Relaxed structures: PdCu3

In PdCu3, every Cu atom was replaced by Co, Ni, Pt or Au. Each began in the structure of PdCu3, and the atoms and the lattice relaxed within its symmetry.

PdCo3 (Pm-3m), held on the lattice of PdCu3, spin-polarized, relaxed in PBEsol (VASP):
{"group": "Pm-3m", "cell": {"a": 3.656}, "sites": [["Co", "3c", 0, 0.5, 0.5], ["Pd", "1a", 0, 0, 0]]}
